Ba4Pd8PN3Sb4 (I4mm)

Ba4Pd8PN3Sb4 was derived from BaPd2PAs (P4mm; itself made from BaPd2As2 by substitution) by replacing As by Sb, then replacing 75% of the P by N in an ordered pattern.

How was it computed?
VASP relaxed the cell in PBEsol, with PBE PAW potentials (N, P, Pd, Sb, Ba_sv), a 520 eV cutoff, Gaussian smearing of 0.1 eV. A copy was also relaxed with the machine-learned potential PET-OMat-S.

Computing times, on virtual CPUs of a shared server
Method | k-points | One run
PBEsol (VASP) | 5×5×5 | 3.3 min on 6 CPUs
PET-OMat-S | n/a | under 1 s on 1 CPU
One run is the wall time to compute the 20-atom cell from scratch, at fixed geometry with those k-points, plus any analysis of its bands, orbitals and charges, which differs between methods.

The cell's proportions changed by 32% as it relaxed. A machine-learned potential finds that this structure, once disturbed, distorts and gains at least 27 meV per atom. The density of states is a broadened average over interpolated bands, and can be 20% or more from the value at the Fermi level itself. The formation energy's elemental references include orthorhombic P.

Where are the atoms?
data_Ba4Pd8PN3Sb4
_symmetry_space_group_name_H-M 'I4mm'
_symmetry_Int_Tables_number 107
_cell_length_a 7.724
_cell_length_b 7.724
_cell_length_c 14.147
_cell_angle_alpha 90
_cell_angle_beta 90
_cell_angle_gamma 90
loop_
_atom_site_label
_atom_site_fract_x
_atom_site_fract_y
_atom_site_fract_z
N1 0 0.5 0.1161
P1 0 0 0.6175
N2 0 0 0.1131
Sb1 0 0.5 0.3886
Sb2 0 0 0.4032
Sb3 0 0 0.8863
Pd1 0 0.2466 0.0139
Pd2 0 0.2612 0.5249
Ba1 0.2341 0.2341 0.2038

What is known of its stability?
At 0 K, PET-OMat-S finds it unstable, with imaginary vibration at the zone centre (down to 115i cm⁻¹).

What does the calculation predict?
Property | Method and value
Formation energy (eV/atom) | PBEsol gives −0.311, PET-OMat-S gives −0.292
Volume per atom (Å³) | PBEsol gives 21.10, PET-OMat-S gives 22.05
Density of states within 0.4 eV of E_F (states/eV per atom) | PBEsol gives 0.62

It has no band gap in PBEsol.